Relaxed structures: Ga3P2As

In Ga3P2As, one P atom in 8 (site 2 of 2) was replaced by Si or S. All runs used one cell of 24 atoms, in which the atoms and the lattice relaxed.

Ga3P2As (P3m1), relaxed in PBE (CP2K):
{"group": "P3m1", "cell": {"a": 3.959, "c": 9.705}, "sites": [["As", "1a", 0, 0, 0.7501], ["Ga", "1a", 0, 0, 0.006], ["Ga", "1b", "1/3", "2/3", 0.334], ["Ga", "1c", "2/3", "1/3", 0.6594], ["P", "1b", "1/3", "2/3", 0.0867], ["P", "1c", "2/3", "1/3", 0.4137]]}

Si substituting for P (site 2 of 2) in Ga3P2As (P3m1), 1 in 8, relaxed in PBEsol (VASP):
{"group": "P3m1", "cell": {"a": 7.795, "c": 9.598}, "sites": [["As", "1b", "1/3", "2/3", 0.2452], ["As", "3d", 0.3363, 0.1681, 0.249], ["Ga", "1a", 0, 0, 0.6663], ["Ga", "1b", "1/3", "2/3", 0.9904], ["Ga", "1c", "2/3", "1/3", 0.3475], ["Ga", "3d", 0.0017, 0.5008, 0.6676], ["Ga", "3d", 0.1674, 0.3348, 0.3404], ["Ga", "3d", 0.333, 0.1665, 0.9936], ["P", "1c", "2/3", "1/3", 0.5908], ["P", "3d", 0.1669, 0.3338, 0.5843], ["P", "3d", 0.5007, 0.0014, 0.9141], ["Si", "1a", 0, 0, 0.9126]]}

Si substituting for P (site 2 of 2) in Ga3P2As (P3m1), 1 in 8, relaxed in MS2 (GPAW):
{"group": "P3m1", "cell": {"a": 7.862, "c": 9.684}, "sites": [["As", "1b", "1/3", "2/3", 0.2454], ["As", "3d", 0.3363, 0.1681, 0.2494], ["Ga", "1a", 0, 0, 0.6661], ["Ga", "1b", "1/3", "2/3", 0.9916], ["Ga", "1c", "2/3", "1/3", 0.3465], ["Ga", "3d", 0.0017, 0.5008, 0.6675], ["Ga", "3d", 0.1674, 0.3349, 0.3391], ["Ga", "3d", 0.3332, 0.1666, 0.995], ["P", "1c", "2/3", "1/3", 0.5905], ["P", "3d", 0.167, 0.334, 0.5837], ["P", "3d", 0.5005, 0.0011, 0.9143], ["Si", "1a", 0, 0, 0.9126]]}

S substituting for P (site 2 of 2) in Ga3P2As (P3m1), 1 in 8, relaxed in PBEsol (VASP):
{"group": "P3m1", "cell": {"a": 7.847, "c": 9.533}, "sites": [["As", "1b", "1/3", "2/3", 0.2516], ["As", "3d", 0.3318, 0.1659, 0.2503], ["Ga", "1a", 0, 0, 0.6589], ["Ga", "1b", "1/3", "2/3", 0.9944], ["Ga", "1c", "2/3", "1/3", 0.3382], ["Ga", "3d", 0.1667, 0.3333, 0.3415], ["Ga", "3d", 0.3456, 0.1728, 0.9949], ["Ga", "3d", 0.5006, 0.0011, 0.6647], ["P", "1c", "2/3", "1/3", 0.586], ["P", "3d", 0.0025, 0.5013, 0.9122], ["P", "3d", 0.1672, 0.3344, 0.5888], ["S", "1a", 0, 0, 0.9134]]}

S substituting for P (site 2 of 2) in Ga3P2As (P3m1), 1 in 8, relaxed in PBE (CP2K):
{"group": "P3m1", "cell": {"a": 7.977, "c": 9.719}, "sites": [["As", "1b", "1/3", "2/3", 0.2525], ["As", "3d", 0.3315, 0.1657, 0.2509], ["Ga", "1a", 0, 0, 0.6572], ["Ga", "1b", "1/3", "2/3", 0.996], ["Ga", "1c", "2/3", "1/3", 0.3372], ["Ga", "3d", 0.1668, 0.3337, 0.3428], ["Ga", "3d", 0.3464, 0.1732, 0.9959], ["Ga", "3d", 0.5007, 0.0014, 0.6638], ["P", "1c", "2/3", "1/3", 0.5846], ["P", "3d", 0.0023, 0.5011, 0.9116], ["P", "3d", 0.1673, 0.3347, 0.5885], ["S", "1a", 0, 0, 0.9121]]}
